Relaxed structures: SiO2

In SiO2, one Si atom in 8 was replaced by Sn or Sb. All runs used one cell of 24 atoms, in which the atoms and the lattice relaxed.

Sn substituting for Si in SiO2 (P43212), 1 in 8, relaxed in PBEsol (VASP) (doubtful):
{"group": "C2", "cell": {"a": 16.012, "b": 7.213, "c": 7.228, "beta": 116.55}, "sites": [["O", "4c", 0.0283, 0.4341, 0.3524], ["O", "4c", 0.0366, 0.9447, 0.8331], ["O", "4c", 0.0915, 0.1802, 0.6394], ["O", "4c", 0.1092, 0.6473, 0.1797], ["O", "4c", 0.1636, 0.2999, 0.275], ["O", "4c", 0.1728, 0.8528, 0.7324], ["O", "4c", 0.2045, 0.546, 0.5736], ["O", "4c", 0.2083, 0.098, 0.0275], ["Si", "2b", 0, 0.3034, 0.5], ["Si", "4c", 0.1269, 0.4824, 0.3469], ["Si", "4c", 0.128, 0.0169, 0.8127], ["Si", "4c", 0.2488, 0.2021, 0.2487], ["Sn", "2a", 0, 0.7876, 0]]}

Sb substituting for Si in SiO2 (P43212), 1 in 8, spin-polarized, relaxed in PBEsol (VASP) (doubtful):
{"group": "C2", "cell": {"a": 16.198, "b": 6.971, "c": 7.341, "beta": 114.61}, "sites": [["O", "4c", 0.0388, 0.4363, 0.3727], ["O", "4c", 0.0413, 0.9296, 0.8666], ["O", "4c", 0.0842, 0.1724, 0.6508], ["O", "4c", 0.1208, 0.6903, 0.2355], ["O", "4c", 0.1677, 0.3183, 0.2697], ["O", "4c", 0.1692, 0.8405, 0.7404], ["O", "4c", 0.2052, 0.1031, 0.0196], ["O", "4c", 0.2133, 0.534, 0.5934], ["Sb", "2a", 0, 0.7398, 0], ["Si", "2b", 0, 0.3, 0.5], ["Si", "4c", 0.1255, 0.0096, 0.8233], ["Si", "4c", 0.1361, 0.4946, 0.3698], ["Si", "4c", 0.2472, 0.2014, 0.2387]]}
